Relaxed structures: TaNbO4

In TaNbO4, every Nb atom was replaced by V, Mo or W. Each began in the structure of TaNbO4, and the atoms and the lattice relaxed within its symmetry.

TaVO4 (I41md), spin-polarized, relaxed in PBEsol (VASP):
{"group": "I4_1md", "cell": {"a": 6.627, "c": 5.941}, "sites": [["O", "8b", 0, 0.2955, 0.747], ["O", "8b", 0, 0.3016, 0.2506], ["Ta", "4a", 0, 0, 0.2599], ["V", "4a", 0, 0, 0.7448]]}

TaVO4 (I41md), held on the lattice of TaNbO4, spin-polarized, relaxed in PBEsol (VASP):
{"group": "I4_1md", "cell": {"a": 6.973, "c": 5.76}, "sites": [["O", "8b", 0, 0.2989, 0.2511], ["O", "8b", 0, 0.2994, 0.747], ["Ta", "4a", 0, 0, 0.2567], ["V", "4a", 0, 0, 0.747]]}
